Relaxed structures: ZnPdO2

Biaxial strain was applied to ZnPdO2 in the (010) plane. Positive strain is tensile. Indices refer to the conventional cell of the ordered crystal (Pmna). On the tetragonal axes of the simpler crystal in which Pd and Zn aren't told apart, (010) is of the type {110}. The atoms and the rest of the lattice relaxed, so that the only stress is the imposed one.

ZnPdO2 (Pmna), -2% biaxial strain in the (010) plane, relaxed in PBE (VASP):
{"group": "Pmna", "cell": {"a": 5.267, "b": 4.425, "c": 4.274}, "sites": [["O", "4g", 0.25, 0.2488, 0.75], ["Pd", "2a", 0, 0, 0], ["Zn", "2c", 0, 0.5, 0.5]]}

ZnPdO2 (Pmna), -1% biaxial strain in the (010) plane, relaxed in PBE (VASP):
{"group": "Pmna", "cell": {"a": 5.32, "b": 4.36, "c": 4.318}, "sites": [["O", "4g", 0.25, 0.2484, 0.75], ["Pd", "2a", 0, 0, 0], ["Zn", "2c", 0, 0.5, 0.5]]}

ZnPdO2 (Pmna), +1% biaxial strain in the (010) plane, relaxed in PBE (VASP):
{"group": "Pmna", "cell": {"a": 5.428, "b": 4.224, "c": 4.405}, "sites": [["O", "4g", 0.25, 0.2476, 0.75], ["Pd", "2a", 0, 0, 0], ["Zn", "2c", 0, 0.5, 0.5]]}

ZnPdO2 (Pmna), +2% biaxial strain in the (010) plane, relaxed in PBE (VASP):
{"group": "Pmna", "cell": {"a": 5.482, "b": 4.156, "c": 4.449}, "sites": [["O", "4g", 0.25, 0.2473, 0.75], ["Pd", "2a", 0, 0, 0], ["Zn", "2c", 0, 0.5, 0.5]]}

ZnPdO2 (Pmna), +2% biaxial strain in the (010) plane, other dimensions held, relaxed in PBE (VASP):
{"group": "Pmna", "cell": {"a": 5.482, "b": 4.292, "c": 4.449}, "sites": [["O", "4g", 0.25, 0.246, 0.75], ["Pd", "2a", 0, 0, 0], ["Zn", "2c", 0, 0.5, 0.5]]}
